Relaxed structures: HfZr2MoB8

The amount of Ta in HfZr2MoB8 was varied, by putting it in place of one Zr atom (site 2 of 2) in cells of 48 and 24 atoms. In each cell the atoms and the lattice relaxed.

HfZr2MoB8 (Pmmm), relaxed in r2SCAN (GPAW):
{"group": "Pmmm", "cell": {"a": 3.134, "b": 5.41, "c": 6.904}, "sites": [["B", "4u", 0, 0.3316, 0.2426], ["B", "4v", 0.5, 0.165, 0.2429], ["Hf", "1f", 0.5, 0.5, 0], ["Mo", "1a", 0, 0, 0], ["Zr", "1c", 0, 0, 0.5], ["Zr", "1h", 0.5, 0.5, 0.5]]}

Ta substituting for Zr (site 2 of 2) in HfZr2MoB8 (Pmmm), 12.5% Ta, relaxed in PBEsol (VASP):
{"group": "Fmmm", "cell": {"a": 10.778, "b": 12.494, "c": 13.571}, "sites": [["B", "16n", 0.1662, 0, 0.3728], ["B", "16n", 0.1677, 0, 0.1285], ["B", "32p", 0.0835, 0.1244, 0.3724], ["B", "32p", 0.0842, 0.1251, 0.1286], ["B", "32p", 0.1672, 0.2497, 0.3716], ["Hf", "8c", 0, 0.25, 0.25], ["Hf", "8i", 0, 0, 0.2503], ["Mo", "16k", 0.25, 0.1242, 0.25], ["Ta", "4b", 0, 0, 0.5], ["Zr", "4a", 0, 0, 0], ["Zr", "8h", 0, 0.2491, 0.5], ["Zr", "16o", 0.2495, 0.1248, 0.5]]}

Ta substituting for Zr (site 2 of 2) in HfZr2MoB8 (Pmmm), 25% Ta, relaxed in PBEsol (VASP):
{"group": "Fmmm", "cell": {"a": 6.24, "b": 10.763, "c": 13.511}, "sites": [["B", "16m", 0, 0.1664, 0.1269], ["B", "16m", 0, 0.1677, 0.3719], ["B", "32p", 0.2489, 0.0836, 0.1273], ["Hf", "8i", 0, 0, 0.2501], ["Mo", "8f", 0.25, 0.25, 0.25], ["Ta", "4a", 0, 0, 0], ["Zr", "4b", 0, 0, 0.5], ["Zr", "8e", 0.25, 0.25, 0]]}

Ta substituting for Zr (site 2 of 2) in HfZr2MoB8 (Pmmm), 25% Ta, relaxed in r2SCAN (GPAW):
{"group": "Fmmm", "cell": {"a": 6.255, "b": 10.784, "c": 13.678}, "sites": [["B", "16m", 0, 0.1666, 0.1267], ["B", "16m", 0, 0.1678, 0.3722], ["B", "32p", 0.2489, 0.0836, 0.1272], ["Hf", "8i", 0, 0, 0.2501], ["Mo", "8f", 0.25, 0.25, 0.25], ["Ta", "4a", 0, 0, 0], ["Zr", "4b", 0, 0, 0.5], ["Zr", "8e", 0.25, 0.25, 0]]}
